Crystal record: Tm4LaFe10Si10 (I4/mmm)

The starting structure is that of Ce4LaRu10Si10 (I4/mmm), with Ce replaced by Tm, and Ru replaced by Fe.

Method
VASP relaxed the atoms and the lattice in PBE, with PBE PAW potentials (Si, Fe_pv, La, Tm_3), a 520 eV cutoff, Gaussian smearing of 0.1 eV and 7×7×7 k-points along the computed cell's own vectors. The spins are collinear and spin–orbit coupling is left out, so no moment has an orbital part. An atom's moment is the part within a sphere round it, so the atoms' moments needn't add up to the cell's. In a test, a search of spin orders like the one below ended with antiparallel spins for three in four known antiferromagnets, and with parallel ones for seven in eight ferromagnets.

Computing times, on virtual CPUs of a shared Intel Xeon server
Method | k-points | Work | Runs | Total CPU time
PBE (VASP) | 7×7×7 | 1 cell of 25 atoms, relaxed | 4 | 20 h
A total includes any relaxation, mostly from another method's geometry, and further runs for band edges, spin states, other properties or references, whose cells and meshes can differ.

The 4f electrons of Tm are frozen in the core, as in Tm³⁺, so no computed moment includes theirs. By Hund's rules the free ion has 7 μB, from spin and orbit together, and a crystal's field can lower that. The PBE formation energy is against the pure elements, each relaxed by the same method, and has no fitted corrections. In a test on known compounds, such values lay typically 0.05 eV per atom from measured enthalpies, and over 0.18 in one case of ten. It doesn't show whether the crystal is stable against other compounds.

Structure
The crystal is tetragonal, I4/mmm (No. 139), with a = 3.958 Å, c = 47.817 Å. These and the sites are of the conventional cell, and the computed one has 25 atoms.

Element | Site | Position | Spin moment in PBE, without the 4f electrons of Tm (μB)
Si | 4e | 0, 0, 0.4696 | 0.00
Si | 4e | 0, 0, 0.1287 | 0.00
Si | 4e | 0, 0, 0.2729 | 0.00
Si | 4e | 0, 0, 0.3254 | 0.00
Si | 4e | 0, 0, 0.0762 | 0.00
Fe | 8g | 0, 1/2, 0.0534 | −0.02
Fe | 8g | 0, 1/2, 0.1517 | 0.10
Fe | 4d | 0, 1/2, 1/4 | −0.12
La | 2a | 0, 0, 0 | 0.00
Tm | 4e | 0, 0, 0.3974 | 0.00
Tm | 4e | 0, 0, 0.2009 | 0.00

Results
Property | Method and value
Net spin moment of the 25-atom cell, without the 4f electrons of Tm | PBE gives 0.10 μB
Formation energy | PBE gives −0.661 eV/atom
Volume | PBE gives 14.98 Å³ per atom

In PBE the state given has antiparallel spins that cancel, and no gap or one of under 0.1 eV. Its spins started with sizes of 3 μB on Fe. The crystal was first relaxed from a start with parallel spins, and two other patterns of signs were then tried at that geometry. The first state is the one given. The nearest other had no atom with a moment of 0.1 μB or more, with a net moment of 0.02 μB for this cell, and lay within 1 meV per atom of Fe of it, above or below. So small a difference leaves the true order open. The relaxation kept the symmetry of the atoms and their starting spins. Any distortions of under 0.02 Å were then averaged out.